Relaxed structures: SnGe

In SnGe, every Sn atom was replaced by Ti or Ta. Each began in the structure of SnGe, and the atoms and the lattice relaxed within its symmetry.

TiGe (F-43m), unstable to distortion according to a learned potential, relaxed in PBE (GPAW):
{"group": "F-43m", "cell": {"a": 5.844}, "sites": [["Ge", "4d", 0.25, 0.25, 0.75], ["Ti", "4a", 0, 0, 0]]}

TiGe (F-43m), held on the lattice of SnGe, relaxed in PBE (GPAW):
{"group": "F-43m", "cell": {"a": 6.206}, "sites": [["Ge", "4d", 0.25, 0.25, 0.75], ["Ti", "4a", 0, 0, 0]]}
